Relaxed structures: TiGe2

The amount of Ta in TiGe2 was varied, by putting it in place of one Ti atom in cells of 36, 24 and 12 atoms. In each cell the atoms and the lattice relaxed.

TiGe2 (Fddd), relaxed in MS2 (GPAW):
{"group": "Fddd", "origin": 2, "cell": {"a": 4.995, "b": 8.525, "c": 8.755}, "sites": [["Ge", "16f", 0.125, 0.2923, 0.125], ["Ti", "8b", 0.125, 0.125, 0.625]]}

Ta substituting for Ti in TiGe2 (Fddd), 8.33% Ta, relaxed in r2SCAN (VASP):
{"group": "C222", "cell": {"a": 8.774, "b": 15.072, "c": 8.618}, "sites": [["Ge", "4i", 0, 0, 0.1674], ["Ge", "4j", 0, 0.5, 0.332], ["Ge", "4k", 0.25, 0.25, 0.583], ["Ge", "4k", 0.25, 0.25, 0.9179], ["Ge", "8l", 0.0001, 0.3335, 0.8337], ["Ge", "8l", 0.0002, 0.1673, 0.6678], ["Ge", "8l", 0.2482, 0.4154, 0.4151], ["Ge", "8l", 0.2499, 0.4168, 0.0826], ["Ta", "2d", 0, 0, 0.5], ["Ti", "2b", 0, 0.5, 0], ["Ti", "4g", 0, 0.1664, 0], ["Ti", "4h", 0, 0.333, 0.5], ["Ti", "4k", 0.25, 0.25, 0.25], ["Ti", "8l", 0.2496, 0.0831, 0.7497]]}

Ta substituting for Ti in TiGe2 (Fddd), 8.33% Ta, relaxed in PBEsol (VASP):
{"group": "C222", "cell": {"a": 8.747, "b": 14.968, "c": 8.529}, "sites": [["Ge", "4i", 0, 0, 0.1675], ["Ge", "4j", 0, 0.5, 0.3312], ["Ge", "4k", 0.25, 0.25, 0.5823], ["Ge", "4k", 0.25, 0.25, 0.9186], ["Ge", "8l", 0.0001, 0.1674, 0.6688], ["Ge", "8l", 0.0002, 0.3335, 0.8327], ["Ge", "8l", 0.2478, 0.4153, 0.416], ["Ge", "8l", 0.2498, 0.4167, 0.0816], ["Ta", "2d", 0, 0, 0.5], ["Ti", "2b", 0, 0.5, 0], ["Ti", "4g", 0, 0.1664, 0], ["Ti", "4h", 0, 0.333, 0.5], ["Ti", "4k", 0.25, 0.25, 0.2498], ["Ti", "8l", 0.2496, 0.0831, 0.7496]]}

Ta substituting for Ti in TiGe2 (Fddd), 12.5% Ta, relaxed in r2SCAN (VASP):
{"group": "I222", "cell": {"a": 8.627, "b": 8.758, "c": 10.063}, "sites": [["Ge", "4e", 0.1674, 0.5, 0.5], ["Ge", "4f", 0.1673, 0.5, 0], ["Ge", "8k", 0.0829, 0.2497, 0.3752], ["Ge", "8k", 0.0846, 0.2519, 0.8729], ["Ge", "8k", 0.1672, 0.0002, 0.2505], ["Ta", "2a", 0, 0, 0], ["Ti", "2c", 0, 0, 0.5], ["Ti", "4j", 0, 0.5, 0.2508], ["Ti", "8k", 0.2499, 0.2501, 0.6244]]}

Ta substituting for Ti in TiGe2 (Fddd), 12.5% Ta, relaxed in PBEsol (VASP):
{"group": "I222", "cell": {"a": 8.535, "b": 8.742, "c": 9.987}, "sites": [["Ge", "4e", 0.1674, 0.5, 0.5], ["Ge", "4f", 0.168, 0.5, 0], ["Ge", "8k", 0.0821, 0.2496, 0.3752], ["Ge", "8k", 0.084, 0.2522, 0.8728], ["Ge", "8k", 0.1681, 0, 0.7493], ["Ta", "2a", 0, 0, 0], ["Ti", "2c", 0, 0, 0.5], ["Ti", "4j", 0, 0.5, 0.2509], ["Ti", "8k", 0.2498, 0.2497, 0.1243]]}

Ta substituting for Ti in TiGe2 (Fddd), 25% Ta, relaxed in r2SCAN (VASP):
{"group": "C222", "cell": {"a": 8.627, "b": 8.772, "c": 5.03}, "sites": [["Ge", "4e", 0.1665, 0, 0], ["Ge", "4f", 0.1666, 0.5, 0.5], ["Ge", "8l", 0.0858, 0.2517, 0.2466], ["Ta", "2d", 0, 0, 0.5], ["Ti", "2b", 0, 0.5, 0], ["Ti", "4k", 0.25, 0.25, 0.7474]]}

Ta substituting for Ti in TiGe2 (Fddd), 25% Ta, relaxed in PBEsol (VASP):
{"group": "C222", "cell": {"a": 8.535, "b": 8.763, "c": 4.994}, "sites": [["Ge", "4e", 0.1678, 0, 0], ["Ge", "4f", 0.1668, 0.5, 0.5], ["Ge", "8l", 0.0848, 0.2519, 0.2463], ["Ta", "2d", 0, 0, 0.5], ["Ti", "2b", 0, 0.5, 0], ["Ti", "4k", 0.25, 0.25, 0.7473]]}

Ta substituting for Ti in TiGe2 (Fddd), 25% Ta, relaxed in MS2 (GPAW):
{"group": "C222", "cell": {"a": 8.524, "b": 8.779, "c": 4.992}, "sites": [["Ge", "4e", 0.1666, 0, 0], ["Ge", "4f", 0.1665, 0.5, 0.5], ["Ge", "8l", 0.0855, 0.2515, 0.2468], ["Ta", "2d", 0, 0, 0.5], ["Ti", "2b", 0, 0.5, 0], ["Ti", "4k", 0.25, 0.25, 0.7474]]}
